Crystal record: RhCo3O6 (Pc)

The starting structure is that of CrAl3O6 (Pc), with Al replaced by Co, and Cr replaced by Rh.

Method
VASP relaxed the atoms and the lattice in PBE+U, with PBE PAW potentials (O, Co, Rh_pv), a 520 eV cutoff, Gaussian smearing of 0.05 eV, U = 3.32 eV on Co d and 5×5×3 k-points along the computed cell's own vectors. r2SCAN was run once at that geometry, with no U, from the same starting spins. The spins are collinear and spin–orbit coupling is left out, so no moment has an orbital part. An atom's moment is the part within a sphere round it, so the atoms' moments needn't add up to the cell's. In a test, such moments on V to Ni lay typically 0.2 to 0.4 μB from measured ordered moments. In a test, a search of spin orders like the one below ended with antiparallel spins for three in four known antiferromagnets, and with parallel ones for seven in eight ferromagnets.

Computing times, on virtual CPUs of a shared Intel Xeon server
Method | k-points | Work | Runs | Total CPU time
PBE+U (VASP) | 5×5×3 | 1 cell of 20 atoms, relaxed | 17 | 23 h
r2SCAN (VASP) | 5×5×3 | 1 cell of 20 atoms, fixed geometry | 1 | 3.6 h
A total includes any relaxation, mostly from another method's geometry, and further runs for band edges, spin states, other properties or references, whose cells and meshes can differ.

In a metal, r2SCAN tends to overstate moments. The PBE+U formation energy is against the pure elements, each relaxed by the same method but with no U on Co. It includes the fitted corrections of Wang et al. (2021) that the Materials Project uses: −0.687 eV for each O and −1.638 eV for each Co. In a test on known compounds, such values lay typically 0.05 eV per atom from measured enthalpies, and over 0.18 in one case of ten. It doesn't show whether the crystal is stable against other compounds.

Structure
The crystal is monoclinic, Pc (No. 7), with a = 5.404 Å, b = 5.090 Å, c = 7.357 Å, β = 95.1°. These and the sites are of the conventional cell, and the computed one has 20 atoms.

Element | Site | Position | Spin moment in PBE+U (μB) | Spin moment in r2SCAN (μB)
O | 2a | 0.6536, 0.3364, 0.4041 | −0.05 | −0.03
O | 2a | 0.8432, 0.1588, 0.0982 | −0.10 | −0.03
O | 2a | 0.1491, 0.1429, 0.3998 | −0.05 | 0.05
O | 2a | 0.3472, 0.3580, 0.0959 | −0.07 | −0.02
O | 2a | 0.5109, 0.1929, 0.7544 | −0.07 | −0.01
O | 2a | 0.9939, 0.6895, 0.2475 | −0.10 | −0.04
Co | 2a | 0.2859, 0.4931, 0.3492 | 2.38 | 2.22
Co | 2a | 0.8117, 0.0059, 0.8514 | 2.19 | 1.91
Co | 2a | 0.2116, 0.0009, 0.1453 | 2.43 | 2.31
Rh | 2a | 0.6929, 0.4990, 0.1542 | −0.54 | −0.38

Results
Net spin moment of the 20-atom cell: PBE+U gives 12.00 μB, r2SCAN gives 12.01 μB
Formation energy: PBE+U gives −1.235 eV/atom
Volume: PBE+U gives 10.08 Å³ per atom

In PBE+U the state given has antiparallel spins that don't cancel, and no gap or one of under 0.1 eV. Its spins started with sizes of 4 μB on Co and 1 μB on Rh. The crystal was first relaxed from a start with parallel spins, and two other patterns of signs were then tried at that geometry. The first state is the one given. The nearest other had antiparallel spins that don't cancel, with a net moment of 3.39 μB for this cell, and lay 39 meV per atom of Co or Rh above it. An order that wasn't tried may lie lower. The same was done from low starting moments on Co, which ended 4 meV per atom higher, with no moment on Co. The relaxation kept the symmetry of the atoms and their starting spins. Any distortions of under 0.02 Å were then averaged out.